Crystal record: ZrMoS4 (Cm)

The starting structure is that of MoS2 (R3m), with half of the Mo replaced by Zr in one ordered arrangement.

Method
PBE+D3(BJ): plane-wave DFT (VASP), gave the structure

Computing times, on virtual CPUs of a shared server
Method | k-points | One run
PBE+D3(BJ) (VASP) | 12×7×12 | 2.5 min on 2 CPUs
One run is the wall time to compute the 6-atom cell from scratch, at fixed geometry with those k-points, plus any analysis of its bands, orbitals and charges, which differs between methods.

The density of states is a broadened average over interpolated bands, and can be 20% or more from the value at the Fermi level itself. The formation energy's elemental references include the S8 molecule. The k-mesh alone can make changes of about 3% in the density of states, so its trend here is hardly resolved.

Properties
Property | PBE+D3(BJ)
Formation energy (eV/atom) | −1.133
Volume per atom (Å³) | 18.82
Density of states at E_F (states/eV per atom) | 0.56

It has no band gap in PBE+D3(BJ), and the states at the Fermi level are mainly Mo d and S p.

Structure
The crystal is monoclinic, Cm (No. 8), with a = 11.845 Å, b = 3.313 Å, c = 5.857 Å, β = 100.7°. Its sites are S 2a (0.8689, 0, 0.302), 2a (0.1314, 0, 0.400), 2a (0.3634, 0, 0.765), 2a (0.6370, 0, 0.870); Zr 2a (0.0000, 0, 0.994); Mo 2a (0.5013, 0, 0.503).